Relaxed structures: PdAuSn6Bi2

Biaxial strain was applied to PdAuSn6Bi2 in the (100) plane. Positive strain is tensile. Indices refer to the conventional cell of the ordered crystal (P2). The atoms and the rest of the lattice relaxed, so that the only stress is the imposed one.

PdAuSn6Bi2 (P2), -2.4% biaxial strain in the (100) plane, relaxed in PBEsol (VASP):
{"group": "P2", "cell": {"a": 6.514, "b": 6.401, "c": 6.638, "beta": 116.55}, "sites": [["Au", "1a", 0, 0.9976, 0], ["Bi", "2e", 0.2657, 0.8293, 0.7684], ["Pd", "1b", 0, 0.4904, 0.5], ["Sn", "2e", 0.2507, 0.3386, 0.9438], ["Sn", "2e", 0.2529, 0.1776, 0.4412], ["Sn", "2e", 0.2573, 0.6606, 0.2852]]}

PdAuSn6Bi2 (P2), -1.2% biaxial strain in the (100) plane, relaxed in PBEsol (VASP):
{"group": "P2", "cell": {"a": 6.595, "b": 6.479, "c": 6.605, "beta": 117.78}, "sites": [["Au", "1a", 0, 0.0014, 0], ["Bi", "2e", 0.2288, 0.1703, 0.7387], ["Pd", "1c", 0.5, 0.5105, 0], ["Sn", "2e", 0.0514, 0.6631, 0.7475], ["Sn", "2e", 0.2879, 0.3403, 0.256], ["Sn", "2e", 0.4474, 0.8203, 0.2549]]}

PdAuSn6Bi2 (P2), +1.2% biaxial strain in the (100) plane, relaxed in PBEsol (VASP):
{"group": "P2", "cell": {"a": 6.526, "b": 6.637, "c": 6.705, "beta": 118.51}, "sites": [["Au", "1a", 0, 0.9991, 0], ["Bi", "2e", 0.4793, 0.8301, 0.2553], ["Pd", "1c", 0.5, 0.4891, 0], ["Sn", "2e", 0.0398, 0.6582, 0.7478], ["Sn", "2e", 0.1987, 0.1834, 0.743], ["Sn", "2e", 0.2984, 0.3343, 0.2537]]}

PdAuSn6Bi2 (P2), +2.4% biaxial strain in the (100) plane, relaxed in PBEsol (VASP):
{"group": "P2", "cell": {"a": 6.493, "b": 6.715, "c": 6.66, "beta": 117.29}, "sites": [["Au", "1a", 0, 0.9994, 0], ["Bi", "2e", 0.4741, 0.8303, 0.2527], ["Pd", "1c", 0.5, 0.489, 0], ["Sn", "2e", 0.0441, 0.6572, 0.7497], ["Sn", "2e", 0.2015, 0.1851, 0.7421], ["Sn", "2e", 0.2956, 0.3332, 0.254]]}

PdAuSn6Bi2 (P2), +2.4% biaxial strain in the (100) plane, other dimensions held, relaxed in PBEsol (VASP):
{"group": "P2", "cell": {"a": 6.594, "b": 6.715, "c": 6.801, "beta": 118.56}, "sites": [["Au", "1a", 0, 0.9994, 0], ["Bi", "2e", 0.4766, 0.8294, 0.2533], ["Pd", "1c", 0.5, 0.4891, 0], ["Sn", "2e", 0.0435, 0.6582, 0.7511], ["Sn", "2e", 0.1989, 0.1833, 0.7457], ["Sn", "2e", 0.2982, 0.3348, 0.2508]]}
